Crystal record: Rb2FeCoF6 (Fm-3m)

The starting structure is that of Rb2CuMnF6 (Fm-3m), with Cu replaced by Fe, and Mn replaced by Co.

Method
VASP relaxed the atoms and the lattice in PBE+U, with PBE PAW potentials (F, Fe_pv, Co, Rb_sv), a 520 eV cutoff, Gaussian smearing of 0.05 eV, U = 5.3 eV on Fe d, U = 3.32 eV on Co d and 5×5×5 k-points along the computed cell's own vectors. r2SCAN was run once at that geometry, with no U, from the same starting spins. The spins are collinear and spin–orbit coupling is left out, so no moment has an orbital part. An atom's moment is the part within a sphere round it, so the atoms' moments needn't add up to the cell's. In a test, such moments on V to Ni lay typically 0.2 to 0.4 μB from measured ordered moments. In a test, a search of spin orders like the one below ended with antiparallel spins for three in four known antiferromagnets, and with parallel ones for seven in eight ferromagnets.

Computing times, on virtual CPUs of a shared Intel Xeon server
Method | k-points | Work | Runs | Total CPU time
PBE+U (VASP) | 5×5×5 | 1 cell of 10 atoms, relaxed | 7 | 2 h
r2SCAN (VASP) | 5×5×5 | 1 cell of 10 atoms, fixed geometry | 1 | 14 min
A total includes any relaxation, mostly from another method's geometry, and further runs for band edges, spin states, other properties or references, whose cells and meshes can differ.

The PBE+U formation energy is against the pure elements, each relaxed by the same method but with no U on Fe or Co. It includes the fitted corrections of Wang et al. (2021) that the Materials Project uses: −0.462 eV for each F, −2.256 eV for each Fe and −1.638 eV for each Co. In a test on known compounds, such values lay typically 0.05 eV per atom from measured enthalpies, and over 0.18 in one case of ten. It doesn't show whether the crystal is stable against other compounds.

Structure
The crystal is cubic, Fm-3m (No. 225), with a = 8.429 Å. These and the sites are of the conventional cell, and the computed one has 10 atoms.

Element | Site | Position | Spin moment in PBE+U (μB) | Spin moment in r2SCAN (μB)
F | 24e | 0, 0, 0.2614 | 0.07 | 0.08
Fe | 4b | 0, 0, 1/2 | 4.25 | 4.03
Co | 4a | 0, 0, 0 | 2.28 | 2.41
Rb | 8c | 1/4, 1/4, 1/4 | 0.00 | 0.00

Results
Net spin moment of the 10-atom cell: PBE+U gives 7.00 μB, r2SCAN gives 7.00 μB
Formation energy: PBE+U gives −2.560 eV/atom
Volume: PBE+U gives 14.97 Å³ per atom

In PBE+U the state given has parallel spins, and a gap at the computed k-points. Its spins started with sizes of 5 μB on Fe and 4 μB on Co. The crystal was first relaxed from a start with parallel spins, and two other patterns of signs were then tried at that geometry. The first state is the one given. The nearest other had antiparallel spins that cancel, and lay 4 meV per atom of Co or Fe above it. So small a difference leaves the true order open. The relaxation kept the symmetry of the atoms and their starting spins. Any distortions of under 0.02 Å were then averaged out.